Relaxed structures: SnS

The crystal structure of SnS was changed from Pnma to zinc blende, Cmcm, rocksalt or NiAs type. The composition was held, and the atoms and the lattice relaxed within each structure's symmetry.

SnS (Pnma), relaxed in LDA (GPAW):
{"group": "Pnma", "cell": {"a": 10.981, "b": 3.949, "c": 4.176}, "sites": [["S", "4c", 0.1468, 0.75, 0.5228], ["Sn", "4c", 0.1178, 0.25, 0.1065]]}

SnS (F-43m), unstable to distortion according to a learned potential, relaxed in r2SCAN+rVV10 (VASP):
{"group": "F-43m", "cell": {"a": 6.445}, "sites": [["S", "4d", 0.25, 0.25, 0.75], ["Sn", "4a", 0, 0, 0]]}

SnS (F-43m), unstable to distortion according to a learned potential, relaxed in rev-vdW-DF2 (VASP):
{"group": "F-43m", "cell": {"a": 6.479}, "sites": [["S", "4d", 0.25, 0.25, 0.75], ["Sn", "4a", 0, 0, 0]]}

SnS (F-43m), unstable to distortion according to a learned potential, relaxed in LDA (GPAW):
{"group": "F-43m", "cell": {"a": 6.334}, "sites": [["S", "4d", 0.25, 0.25, 0.75], ["Sn", "4a", 0, 0, 0]]}

SnS (Cmcm), unstable to distortion according to a learned potential, relaxed in LDA (GPAW):
{"group": "Cmcm", "cell": {"a": 3.999, "b": 11.153, "c": 3.991}, "sites": [["S", "4c", 0, 0.3531, 0.75], ["Sn", "4c", 0, 0.1223, 0.75]]}

SnS (Fm-3m), relaxed in r2SCAN+rVV10 (VASP):
{"group": "Fm-3m", "cell": {"a": 5.78}, "sites": [["S", "4a", 0, 0, 0], ["Sn", "4b", 0, 0, 0.5]]}

SnS (Fm-3m), relaxed in rev-vdW-DF2 (VASP):
{"group": "Fm-3m", "cell": {"a": 5.811}, "sites": [["S", "4a", 0, 0, 0], ["Sn", "4b", 0, 0, 0.5]]}

SnS (P63/mmc), unstable to distortion according to a learned potential, relaxed in r2SCAN+rVV10 (VASP):
{"group": "P6_3/mmc", "cell": {"a": 3.929, "c": 7.31}, "sites": [["S", "2c", "1/3", "2/3", 0.25], ["Sn", "2a", 0, 0, 0]]}

SnS (P63/mmc), unstable to distortion according to a learned potential, relaxed in rev-vdW-DF2 (VASP):
{"group": "P6_3/mmc", "cell": {"a": 3.967, "c": 7.3}, "sites": [["S", "2c", "1/3", "2/3", 0.25], ["Sn", "2a", 0, 0, 0]]}
